Monoclinic Sr2GeO2Se2 from first principles

This crystal was built from Sr2SnO2S2 (C2/m) by replacing Sn by Ge, then replacing S by Se.

r2SCAN: meta-GGA DFT (VASP), gave the structure
HSE06: hybrid DFT (VASP), at the r2SCAN geometry
PBEsol: plane-wave DFT (VASP), relaxed for itself

Computing times, on virtual CPUs of a shared Intel Xeon server
Method | k-points | One run
r2SCAN (VASP) | 7×7×7 | 6.8 min on 2 CPUs
PBEsol (VASP) | 7×7×7 | 5.1 min on 1 CPU
mBJ (VASP) | 7×7×7 | 4.8 min on 2 CPUs
HSE06 (VASP) | 4×4×4 | 5.8 min on 16 CPUs
One run is the wall time to compute the 7-atom cell from scratch, at fixed geometry with those k-points, plus any analysis of its bands, orbitals and charges, which differs between methods.

A machine-learned potential finds that this structure, once disturbed, distorts and gains at least 88 meV per atom.

Property | r2SCAN | HSE06 | PBEsol
Band gap (eV) | 2.02 | 2.55 | 1.51
Formation energy (eV/atom) | −2.026 | n/a | −1.876
Volume per atom (Å³) | 20.13 | n/a | 19.66
Harmonic-mean electron mass (m_e) | n/a | n/a | 0.241
Harmonic-mean hole mass (m_e) | 0.84 | n/a | 0.78

In r2SCAN the gap is nearly direct; the valence edge is mainly Se p; the conduction edge is mainly O p and Ge s.

At 0 K, the machine-learned potential MACE-MPA-0 finds it unstable, with imaginary vibration at the zone centre (down to 118i cm⁻¹).

The crystal is monoclinic (C2/m). Its primitive cell in JSON:
{"lattice_angstrom": [[0.0, -3.8881, 0.0], [-5.819, 1.944, 0.0951], [-2.2806, 1.944, -6.1894]], "species": ["O", "O", "Se", "Se", "Sr", "Sr", "Ge"], "fractional": [[0.8291, 0.7284, 0.9298], [0.1709, 0.2716, 0.0702], [0.5491, 0.8053, 0.2929], [0.4509, 0.1947, 0.7071], [0.8093, 0.3541, 0.2645], [0.1907, 0.6459, 0.7355], [0.0, 0.0, 0.0]]}